Relaxed structures: Ir3Co4

Films of Ir3Co4 were cut with (001) or (101) faces. Each has the bulk's composition, and bare surfaces. Indices refer to the conventional cell of the ordered crystal (I4/mmm). On the cubic axes of the simpler crystal in which Co and Ir aren't told apart, (001) is of the type {100} and (101) is of the type {771}. The in-plane lattice was held at the bulk's, and all atoms relaxed.

Ir3Co4 (I4/mmm), spin-polarized, relaxed in PBEsol:
{"group": "I4/mmm", "cell": {"a": 2.632, "c": 24.398}, "sites": [["Co", "4e", 0, 0, 0.1373], ["Co", "4e", 0, 0, 0.4272], ["Ir", "2a", 0, 0, 0], ["Ir", "4e", 0, 0, 0.2896]]}

The (001) surface of Ir3Co4 (I4/mmm), 12.2 Å film, spin-polarized, relaxed in r2SCAN:
7
Lattice="2.7285 0 0 0 2.7285 0 0 0 23.2652" pbc="T T F"
Ir 0 0 6.793
Co 1.364 1.364 8.39
Co 0 0 9.919
Ir 1.364 1.364 11.633
Co 0 0 13.346
Co 1.364 1.364 14.875
Ir 0 0 16.472

The (001) surface of Ir3Co4 (I4/mmm), 12.2 Å film, spin-polarized, relaxed in PBEsol:
7
Lattice="2.6321 0 0 0 2.6321 0 0 0 23.2652" pbc="T T F"
Ir 0 0 6.546
Co 1.316 1.316 8.247
Co 0 0 9.866
Ir 1.316 1.316 11.633
Co 0 0 13.399
Co 1.316 1.316 15.018
Ir 0 0 16.719

The (101) surface of Ir3Co4 (I4/mmm), 7.9 Å film, spin-polarized, relaxed in r2SCAN:
21
Lattice="2.7285 0 0 -1.3643 11.8227 0 0 0 20.4697" pbc="T T F"
Co 1.364 1.385 6.602
Ir 1.364 5.012 6.862
Co 1.364 8.665 7.229
Co 0 3.034 7.629
Ir 1.364 11.291 7.56
Ir 0 6.8 8.293
Co 1.364 1.273 8.877
Co 0 9.537 8.916
Ir 1.364 4.639 9.365
Co 1.364 8.052 10.206
Ir 1.364 11.279 10.235
Co 0 2.682 10.264
Ir 0 6.096 11.105
Co 1.364 1.198 11.554
Co 0 9.462 11.593
Ir 1.364 3.934 12.177
Co 1.364 7.701 12.84
Ir 1.364 11.266 12.91
Co 0 2.07 13.241
Ir 0 5.722 13.607
Co 0 9.349 13.868

The (101) surface of Ir3Co4 (I4/mmm), 7.9 Å film, spin-polarized, relaxed in PBEsol:
21
Lattice="2.6321 0 0 -1.3161 12.2698 0 0 0 20.4697" pbc="T T F"
Co 1.316 1.611 6.747
Ir 1.316 4.874 6.952
Co 1.316 8.69 7.464
Ir 1.316 11.958 7.642
Co 0 3.048 8.035
Ir 0 6.738 8.26
Co 0 10.074 8.8
Co 1.316 1.323 9.125
Ir 1.316 4.673 9.52
Co 1.316 8.353 9.863
Ir 1.316 11.705 10.235
Co 0 2.788 10.607
Ir 0 6.468 10.95
Co 0 9.818 11.345
Co 1.316 1.066 11.669
Ir 1.316 4.403 12.21
Co 1.316 8.093 12.435
Ir 1.316 11.453 12.828
Co 0 2.451 13.006
Ir 0 6.267 13.518
Co 0 9.53 13.723
